Relaxed structures: SiC

Shear strain was applied to SiC between [0001] and [1-100]. The strain is the decrease of the right angle between them, in hundredths of a radian. Only the atoms relaxed in the strained cells.

SiC (P63mc), relaxed in revPBE (VASP):
{"group": "P6_3mc", "cell": {"a": 3.101, "c": 5.089}, "sites": [["C", "2b", "1/3", "2/3", 0.8754], ["Si", "2b", "1/3", "2/3", 0.4996]]}

SiC (P63mc), +1.12% shear strain between [0001] and [1-100], relaxed in PBEsol (Quantum ESPRESSO):
{"group": "Cm", "cell": {"a": 5.327, "b": 3.075, "c": 5.047, "beta": 90.64}, "sites": [["C", "2a", 0.1664, 0.5, 0.8754], ["C", "2a", 0.333, 0, 0.3754], ["Si", "2a", 0.167, 0.5, 0.4996], ["Si", "2a", 0.3337, 0, 0.9996]]}

SiC (P63mc), +2.25% shear strain between [0001] and [1-100], relaxed in PBEsol (Quantum ESPRESSO):
{"group": "Cm", "cell": {"a": 5.327, "b": 3.075, "c": 5.047, "beta": 91.29}, "sites": [["C", "2a", 0.1661, 0.5, 0.8754], ["C", "2a", 0.3326, 0, 0.3754], ["Si", "2a", 0.1673, 0.5, 0.4996], ["Si", "2a", 0.334, 0, 0.9996]]}

SiC (P63mc), +3.38% shear strain between [0001] and [1-100], relaxed in PBEsol (Quantum ESPRESSO):
{"group": "Cm", "cell": {"a": 5.328, "b": 3.075, "c": 5.048, "beta": 91.94}, "sites": [["C", "2a", 0.1659, 0.5, 0.8754], ["C", "2a", 0.3321, 0, 0.3754], ["Si", "2a", 0.1676, 0.5, 0.4996], ["Si", "2a", 0.3344, 0, 0.9996]]}

SiC (P63mc), +3.38% shear strain between [0001] and [1-100], relaxed in revPBE (VASP):
{"group": "Cm", "cell": {"a": 5.372, "b": 3.101, "c": 5.089, "beta": 91.94}, "sites": [["C", "2a", 0.166, 0.5, 0.8754], ["C", "2a", 0.3322, 0, 0.3754], ["Si", "2a", 0.1675, 0.5, 0.4996], ["Si", "2a", 0.3343, 0, 0.9996]]}

SiC (P63mc), +3.38% shear strain between [0001] and [1-100], relaxed in SCAN (GPAW):
{"group": "Cm", "cell": {"a": 5.331, "b": 3.077, "c": 5.053, "beta": 91.94}, "sites": [["C", "2a", 0.1659, 0.5, 0.8753], ["C", "2a", 0.3324, 0, 0.3753], ["Si", "2a", 0.1676, 0.5, 0.4997], ["Si", "2a", 0.3341, 0, 0.9997]]}
